Relaxed structures: Mg3Cd3Zn2O8

One point defect at a time was put into Mg3Cd3Zn2O8: O vacancy (site 3 of 4); Cd-on-Zn antisite. The perfect cell has 32 atoms. Its lattice was held, and the atoms relaxed.

Mg3Cd3Zn2O8 (C2/m), relaxed in HSE06:
{"group": "C2/m", "cell": {"a": 20.422, "b": 3.1, "c": 5.502, "beta": 95.17}, "sites": [["Cd", "2c", 0, 0, 0.5], ["Cd", "4i", 0.1274, 0.5, 0.3808], ["Mg", "2b", 0, 0.5, 0], ["Mg", "4i", 0.1266, 0, 0.8834], ["O", "4i", 0.0602, 0, 0.1633], ["O", "4i", 0.067, 0.5, 0.72], ["O", "4i", 0.1887, 0.5, 0.0564], ["O", "4i", 0.1927, 0, 0.5941], ["Zn", "4i", 0.249, 0.5, 0.7595]]}

Mg3Cd3Zn2O8 (C2/m), relaxed in r2SCAN+D3(BJ):
{"group": "C2/m", "cell": {"a": 20.308, "b": 3.085, "c": 5.483, "beta": 95.04}, "sites": [["Cd", "2c", 0, 0, 0.5], ["Cd", "4i", 0.1273, 0.5, 0.3811], ["Mg", "2b", 0, 0.5, 0], ["Mg", "4i", 0.1271, 0, 0.8835], ["O", "4i", 0.0601, 0, 0.1618], ["O", "4i", 0.0672, 0.5, 0.7215], ["O", "4i", 0.1888, 0.5, 0.0551], ["O", "4i", 0.1933, 0, 0.5939], ["Zn", "4i", 0.2498, 0.5, 0.7584]]}

A neutral O vacancy (site 3 of 4) in Mg3Cd3Zn2O8 (C2/m), 32-atom cell, relaxed in HSE06:
31
Lattice="0 6.1995 0 0.4863 -3.0997 -5.4805 -10.2108 -1.5499 0.0177" pbc="T T T"
Mg 0.36 1.549 -5.368
O -5.94 0.002 -5.248
O -5.925 -3.099 -5.046
Mg -2.17 -3.094 -4.819
O -8.552 -1.475 -4.777
Mg -2.178 -0.005 -4.826
O -8.557 1.477 -4.775
Zn -4.731 -1.571 -4.127
Zn -4.727 1.57 -4.128
O -1.085 -1.546 -4.003
O -0.979 1.548 -3.854
Cd -7.34 -0.002 -3.455
O -3.689 0.002 -3.243
Cd -7.48 3.101 -3.241
O -3.654 3.096 -3.207
Cd -9.869 -1.674 -2.67
Cd -9.871 1.672 -2.671
O -6.073 -1.526 -2.212
O -6.095 1.527 -2.226
Cd -2.397 -1.549 -2.095
Cd -2.381 1.55 -2.069
O -8.671 0 -1.566
Zn -4.944 0.004 -1.365
Zn -5.002 3.094 -1.33
O -1.168 -0.014 -0.895
O -1.167 3.115 -0.891
Mg -7.463 -1.442 -0.578
Mg -7.463 1.442 -0.581
O -3.869 1.537 -0.314
O -3.82 4.66 -0.277
Mg -10.202 0.002 -0.014

A neutral O vacancy (site 3 of 4) in Mg3Cd3Zn2O8 (C2/m), 32-atom cell, relaxed in PBEsol:
31
Lattice="0 6.2002 0 0.4784 -3.1001 -5.4669 -10.1955 -1.55 0.0045" pbc="T T T"
Mg 0.356 1.549 -5.362
O -5.929 0.002 -5.253
O -5.919 -3.1 -5.033
Mg -2.189 -3.097 -4.802
O -8.543 -1.475 -4.785
Mg -2.197 -0.003 -4.812
O -8.548 1.478 -4.782
Zn -4.755 -1.57 -4.106
Zn -4.752 1.569 -4.107
O -1.086 -1.546 -3.999
O -0.985 1.548 -3.843
Cd -7.337 -0.003 -3.459
O -3.7 0.002 -3.241
Cd -7.484 3.101 -3.239
O -3.665 3.096 -3.192
Cd -9.854 -1.677 -2.682
Cd -9.858 1.674 -2.683
O -6.05 -1.524 -2.226
O -6.071 1.526 -2.241
Cd -2.393 -1.547 -2.093
Cd -2.38 1.548 -2.063
O -8.657 0 -1.573
Zn -4.92 0.003 -1.367
Zn -4.973 3.096 -1.342
O -1.165 -0.015 -0.89
O -1.164 3.116 -0.887
Mg -7.439 -1.447 -0.595
Mg -7.438 1.448 -0.599
O -3.872 1.534 -0.31
O -3.826 4.662 -0.276
Mg -10.185 0.002 -0.03

A neutral O vacancy (site 3 of 4) in Mg3Cd3Zn2O8 (C2/m), 32-atom cell, relaxed in r2SCAN:
31
Lattice="0 6.1975 0 0.4824 -3.0988 -5.4808 -10.2025 -1.5494 0.0113" pbc="T T T"
Mg 0.357 1.549 -5.373
O -5.937 0.001 -5.259
O -5.922 -3.098 -5.046
Mg -2.177 -3.094 -4.82
O -8.55 -1.475 -4.786
Mg -2.186 -0.004 -4.829
O -8.554 1.477 -4.783
Zn -4.741 -1.57 -4.123
Zn -4.737 1.569 -4.124
O -1.084 -1.546 -4.01
O -0.983 1.548 -3.86
Cd -7.334 -0.002 -3.458
O -3.694 0.002 -3.255
Cd -7.483 3.1 -3.236
O -3.659 3.095 -3.213
Cd -9.86 -1.675 -2.682
Cd -9.863 1.673 -2.682
O -6.058 -1.524 -2.215
O -6.078 1.525 -2.229
Cd -2.398 -1.547 -2.1
Cd -2.383 1.548 -2.072
O -8.66 0 -1.564
Zn -4.934 0.003 -1.363
Zn -4.99 3.094 -1.334
O -1.167 -0.014 -0.891
O -1.166 3.114 -0.889
Mg -7.452 -1.442 -0.583
Mg -7.452 1.443 -0.586
O -3.868 1.535 -0.311
O -3.823 4.66 -0.277
Mg -10.194 0.002 -0.025

A neutral O vacancy (site 3 of 4) in Mg3Cd3Zn2O8 (C2/m), 32-atom cell, relaxed in r2SCAN+D3(BJ):
31
Lattice="0 6.1703 0 0.4778 -3.0851 -5.4626 -10.1542 -1.5426 0.0069" pbc="T T T"
Mg 0.354 1.542 -5.358
O -5.91 0.001 -5.249
O -5.896 -3.085 -5.038
Mg -2.17 -3.082 -4.802
O -8.511 -1.47 -4.774
Mg -2.179 -0.003 -4.812
O -8.515 1.472 -4.771
Zn -4.727 -1.561 -4.11
Zn -4.724 1.561 -4.11
O -1.078 -1.539 -3.997
O -0.979 1.541 -3.847
Cd -7.302 -0.002 -3.452
O -3.677 0.002 -3.244
Cd -7.451 3.086 -3.229
O -3.645 3.081 -3.201
Cd -9.814 -1.668 -2.675
Cd -9.817 1.666 -2.675
O -6.028 -1.517 -2.217
O -6.047 1.518 -2.23
Cd -2.387 -1.539 -2.094
Cd -2.373 1.54 -2.064
O -8.621 0 -1.562
Zn -4.91 0.003 -1.354
Zn -4.959 3.081 -1.335
O -1.161 -0.014 -0.885
O -1.161 3.1 -0.883
Mg -7.418 -1.439 -0.591
Mg -7.418 1.439 -0.594
O -3.849 1.529 -0.307
O -3.805 4.639 -0.275
Mg -10.146 0.002 -0.027

A neutral Cd-on-Zn antisite in Mg3Cd3Zn2O8 (C2/m), 32-atom cell, relaxed in HSE06:
32
Lattice="0 6.1995 0 0.4863 -3.0997 -5.4805 -10.2108 -1.5499 0.0177" pbc="T T T"
Mg 0.481 -1.551 -5.478
Mg 0.484 1.55 -5.479
O -5.897 -3.099 -5.154
O -5.942 0 -5.119
Mg -2.135 -3.1 -4.827
Mg -2.126 0.001 -4.817
O -8.595 -1.56 -4.583
O -8.593 1.56 -4.578
Zn -4.719 -1.541 -4.168
Zn -4.72 1.54 -4.166
O -0.999 -1.545 -3.929
O -0.995 1.545 -3.93
Cd -7.373 0 -3.4
Cd -7.325 3.099 -3.389
O -3.643 0 -3.252
O -3.605 3.099 -3.282
Cd -9.953 -1.552 -2.714
Cd -9.966 1.552 -2.713
O -6.153 -1.477 -2.252
O -6.149 1.477 -2.254
Cd -2.39 -1.534 -2.082
Cd -2.387 1.534 -2.082
O -8.742 0.003 -1.498
O -8.708 3.097 -1.514
Cd -4.933 3.1 -1.36
Zn -5.02 0 -1.312
O -1.135 -0.003 -0.889
O -1.165 3.103 -0.888
Mg -7.588 1.542 -0.628
Mg -7.588 4.658 -0.626
O -3.764 1.483 -0.261
O -3.767 4.717 -0.259

A neutral Cd-on-Zn antisite in Mg3Cd3Zn2O8 (C2/m), 32-atom cell, relaxed in PBEsol:
32
Lattice="0 6.2002 0 0.4784 -3.1001 -5.4669 -10.1955 -1.55 0.0045" pbc="T T T"
Mg 0.471 -1.55 -5.465
O -5.888 -3.1 -5.16
O -5.938 0 -5.118
Mg -2.145 -3.101 -4.812
Mg -2.149 0.001 -4.803
O -8.588 -1.561 -4.593
O -8.587 1.562 -4.587
Zn -4.744 -1.542 -4.146
Zn -4.745 1.542 -4.144
O -1.007 -1.545 -3.924
O -1.002 1.545 -3.925
Cd -7.379 0 -3.401
Cd -7.321 3.1 -3.393
O -3.612 3.1 -3.286
O -3.658 0 -3.238
Cd -9.942 -1.553 -2.721
Cd -9.954 1.553 -2.719
O -6.126 -1.473 -2.274
O -6.122 1.472 -2.276
Cd -2.389 -1.536 -2.078
Cd -2.385 1.536 -2.079
O -8.724 0.003 -1.502
O -8.687 3.098 -1.52
Cd -4.915 3.1 -1.364
Zn -4.983 0 -1.325
O -1.134 -0.004 -0.882
O -1.164 3.103 -0.881
Mg -7.559 1.541 -0.64
Mg -7.56 4.659 -0.639
O -3.766 1.481 -0.255
O -3.769 4.719 -0.253
Mg -0.002 4.65 0

A neutral Cd-on-Zn antisite in Mg3Cd3Zn2O8 (C2/m), 32-atom cell, relaxed in r2SCAN:
32
Lattice="0 6.1975 0 0.4824 -3.0988 -5.4808 -10.2025 -1.5494 0.0113" pbc="T T T"
Mg 0.477 -1.55 -5.478
Mg 0.48 1.55 -5.48
O -5.892 -3.098 -5.162
O -5.94 0 -5.125
Mg -2.138 -3.099 -4.829
Mg -2.134 0.001 -4.82
O -8.592 -1.56 -4.595
O -8.591 1.561 -4.589
Zn -4.727 -1.54 -4.168
Zn -4.729 1.54 -4.166
O -1.003 -1.545 -3.937
O -0.999 1.545 -3.937
Cd -7.375 0 -3.402
Cd -7.32 3.098 -3.391
O -3.65 0 -3.259
O -3.609 3.098 -3.296
Cd -9.946 -1.552 -2.72
Cd -9.959 1.552 -2.719
O -6.141 -1.472 -2.257
O -6.138 1.472 -2.259
Cd -2.391 -1.533 -2.086
Cd -2.387 1.533 -2.086
O -8.732 0.003 -1.496
O -8.697 3.096 -1.513
Cd -4.921 3.099 -1.366
Zn -5.006 0 -1.317
O -1.133 -0.003 -0.884
O -1.164 3.102 -0.884
Mg -7.576 1.541 -0.63
Mg -7.576 4.657 -0.629
O -3.763 1.48 -0.258
O -3.765 4.718 -0.256

A neutral Cd-on-Zn antisite in Mg3Cd3Zn2O8 (C2/m), 32-atom cell, relaxed in r2SCAN+D3(BJ):
32
Lattice="0 6.1703 0 0.4778 -3.0851 -5.4626 -10.1542 -1.5426 0.0069" pbc="T T T"
Mg 0.471 -1.543 -5.46
O -5.867 -3.085 -5.154
O -5.917 0 -5.114
Mg -2.129 -3.086 -4.811
Mg -2.13 0.001 -4.803
O -8.553 -1.554 -4.588
O -8.553 1.555 -4.582
Zn -4.714 -1.534 -4.151
Zn -4.715 1.534 -4.149
O -1.001 -1.538 -3.925
O -0.995 1.538 -3.926
Cd -7.347 0 -3.396
Cd -7.289 3.085 -3.385
O -3.593 3.085 -3.286
O -3.637 0 -3.244
Cd -9.901 -1.546 -2.716
Cd -9.913 1.546 -2.714
O -6.109 -1.466 -2.259
O -6.105 1.466 -2.261
Cd -2.38 -1.527 -2.079
Cd -2.376 1.527 -2.079
O -8.69 0.003 -1.495
O -8.655 3.083 -1.511
Cd -4.895 3.085 -1.361
Zn -4.975 0 -1.317
O -1.128 -0.003 -0.879
O -1.158 3.088 -0.879
Mg -7.537 1.534 -0.633
Mg -7.538 4.637 -0.632
O -3.745 1.474 -0.253
O -3.747 4.696 -0.251
Mg -0.002 4.628 0
